Crystal record: ReNiP (P-62m)

This crystal was modelled from MnNiP (P-62m) by replacing Mn by Re.

The geometry is from PBE (VASP, 500 eV cutoff) under symmetry constraints. Values from the machine-learned potential PET-OMat-S follow a separate relaxation.

Computing times, on virtual CPUs of a shared server
Method | k-points | One run
PBE (VASP) | 7×7×10 | 2.8 min on 2 CPUs
PET-OMat-S | n/a | under 1 s on 1 CPU
One run is the wall time to compute the 9-atom cell from scratch, at fixed geometry with those k-points, plus any analysis of its bands, orbitals and charges, which differs between methods.

The density of states is a broadened average over interpolated bands, and can be 20% or more from the value at the Fermi level itself. The properties listed below are for a state with no moment on Ni. The formation energy's elemental references include orthorhombic P.

The crystal is hexagonal, P-62m (No. 189), with a = 5.796 Å, c = 3.740 Å. Its sites are P 1a (0, 0, 0), 2d (1/3, 2/3, 1/2); Re 3f (0, 0.5871, 0); Ni 3g (0, 0.2546, 1/2).

At 0 K, PET-OMat-S finds no imaginary vibration in a supercell of 72 atoms.

Method | Formation energy (eV/atom) | Volume per atom (Å³) | Bulk modulus (GPa) | Density of states at E_F (states/eV per atom)
PBE | −0.281 | 12.09 | n/a | 0.54
PET-OMat-S | −0.277 | 12.06 | 256 | n/a

It has no band gap in PBE, and the states at the Fermi level are mainly Re d and Ni d.